Relaxed structures: Mg4ZnO5

In Mg4ZnO5, one Zn atom in 4 was replaced by Cu, Ga or In. All runs used one cell of 40 atoms, in which the atoms and the lattice relaxed.

Cu substituting for Zn in Mg4ZnO5 (R-3m), 1 in 4, spin-polarized, relaxed in PBE:
{"group": "C2/m", "cell": {"a": 10.527, "b": 6.006, "c": 12.727, "beta": 104.65}, "sites": [["Cu", "2b", 0, 0.5, 0], ["Mg", "4i", 0.0919, 0, 0.7975], ["Mg", "4i", 0.0942, 0.5, 0.7991], ["Mg", "4i", 0.1974, 0, 0.5995], ["Mg", "4i", 0.1976, 0.5, 0.5998], ["Mg", "8j", 0.0525, 0.2505, 0.4005], ["Mg", "8j", 0.1573, 0.2526, 0.2004], ["O", "2c", 0, 0, 0.5], ["O", "2d", 0, 0.5, 0.5], ["O", "4f", 0.25, 0.25, 0.5], ["O", "4i", 0.104, 0, 0.2999], ["O", "4i", 0.105, 0.5, 0.3009], ["O", "4i", 0.2077, 0, 0.1042], ["O", "4i", 0.2196, 0.5, 0.108], ["O", "8j", 0.0391, 0.2566, 0.8979], ["O", "8j", 0.1445, 0.2509, 0.6986], ["Zn", "2a", 0, 0, 0], ["Zn", "4e", 0.25, 0.25, 0]]}

Ga substituting for Zn in Mg4ZnO5 (R-3m), 1 in 4, spin-polarized, relaxed in PBE:
{"group": "R-3m", "cell": {"a": 6.064, "c": 37.13}, "sites": [["Ga", "3a", 0, 0, 0], ["Mg", "6c", 0, 0, 0.1996], ["Mg", "6c", 0, 0, 0.401], ["Mg", "18h", 0.0002, 0.5001, 0.8003], ["Mg", "18h", 0.0016, 0.5008, 0.4009], ["O", "3b", 0, 0, 0.5], ["O", "6c", 0, 0, 0.1006], ["O", "6c", 0, 0, 0.2984], ["O", "9d", 0, 0.5, 0.5], ["O", "18h", 0, 0.5, 0.8994], ["O", "18h", 0.0022, 0.5011, 0.7015], ["Zn", "9e", 0, 0.5, 0]]}

In substituting for Zn in Mg4ZnO5 (R-3m), 1 in 4, spin-polarized, relaxed in PBE:
{"group": "R-3m", "cell": {"a": 6.091, "c": 37.449}, "sites": [["In", "3a", 0, 0, 0], ["Mg", "6c", 0, 0, 0.1991], ["Mg", "6c", 0, 0, 0.4018], ["Mg", "18h", 0.0002, 0.5001, 0.8006], ["Mg", "18h", 0.0034, 0.5017, 0.402], ["O", "3b", 0, 0, 0.5], ["O", "6c", 0, 0, 0.1011], ["O", "6c", 0, 0, 0.2983], ["O", "9d", 0, 0.5, 0.5], ["O", "18h", 0.001, 0.5005, 0.8987], ["O", "18h", 0.0049, 0.5025, 0.2967], ["Zn", "9e", 0, 0.5, 0]]}
